Relaxed structures: Hf4TaC5

The amount of Cl in Hf4TaC5 was varied, by putting it in place of one C atom (next to 4 Hf and 2 Ta) in cells of 40 and 10 atoms. In each cell the atoms and the lattice relaxed.

Hf4TaC5 (I4/m), relaxed in revPBE (GPAW):
{"group": "I4/m", "cell": {"a": 7.327, "c": 4.633}, "sites": [["C", "2a", 0, 0, 0], ["C", "8h", 0.0985, 0.2947, 0.5], ["Hf", "8h", 0.0993, 0.2997, 0], ["Ta", "2b", 0, 0, 0.5]]}

Cl substituting for C (next to 4 Hf and 2 Ta) in Hf4TaC5 (I4/m), 5% Cl, relaxed in r2SCAN (VASP):
{"group": "I4/m", "cell": {"a": 10.336, "c": 9.286}, "sites": [["C", "2b", 0, 0, 0.5], ["C", "4d", 0, 0.5, 0.25], ["C", "8h", 0.0952, 0.303, 0.5], ["C", "8h", 0.0972, 0.3017, 0], ["C", "16i", 0.098, 0.804, 0.2483], ["Cl", "2a", 0, 0, 0], ["Hf", "8h", 0.1001, 0.7989, 0.5], ["Hf", "8h", 0.1092, 0.783, 0], ["Hf", "16i", 0.0979, 0.2986, 0.2477], ["Ta", "4c", 0, 0.5, 0], ["Ta", "4e", 0, 0, 0.2782]]}

Cl substituting for C (next to 4 Hf and 2 Ta) in Hf4TaC5 (I4/m), 5% Cl, relaxed in PBEsol (VASP):
{"group": "I4/m", "cell": {"a": 10.273, "c": 9.228}, "sites": [["C", "2b", 0, 0, 0.5], ["C", "4d", 0, 0.5, 0.25], ["C", "8h", 0.0949, 0.3028, 0.5], ["C", "8h", 0.0974, 0.3016, 0], ["C", "16i", 0.098, 0.8041, 0.2483], ["Cl", "2a", 0, 0, 0], ["Hf", "8h", 0.1005, 0.7993, 0.5], ["Hf", "8h", 0.1089, 0.7839, 0], ["Hf", "16i", 0.0982, 0.2989, 0.248], ["Ta", "4c", 0, 0.5, 0], ["Ta", "4e", 0, 0, 0.2767]]}

Cl substituting for C (next to 4 Hf and 2 Ta) in Hf4TaC5 (I4/m), 20% Cl, relaxed in r2SCAN (VASP):
{"group": "I4/m", "cell": {"a": 7.458, "c": 4.751}, "sites": [["C", "8h", 0.1063, 0.7027, 0.5], ["Cl", "2a", 0, 0, 0], ["Hf", "8h", 0.1186, 0.6727, 0], ["Ta", "2b", 0, 0, 0.5]]}

Cl substituting for C (next to 4 Hf and 2 Ta) in Hf4TaC5 (I4/m), 20% Cl, relaxed in PBEsol (VASP):
{"group": "I4/m", "cell": {"a": 7.399, "c": 4.717}, "sites": [["C", "8h", 0.1053, 0.7039, 0.5], ["Cl", "2a", 0, 0, 0], ["Hf", "8h", 0.1154, 0.6752, 0], ["Ta", "2b", 0, 0, 0.5]]}

Cl substituting for C (next to 4 Hf and 2 Ta) in Hf4TaC5 (I4/m), 20% Cl, relaxed in revPBE (GPAW):
{"group": "I4/m", "cell": {"a": 7.525, "c": 4.795}, "sites": [["C", "8h", 0.1055, 0.7046, 0.5], ["Cl", "2a", 0, 0, 0], ["Hf", "8h", 0.1173, 0.6735, 0], ["Ta", "2b", 0, 0, 0.5]]}
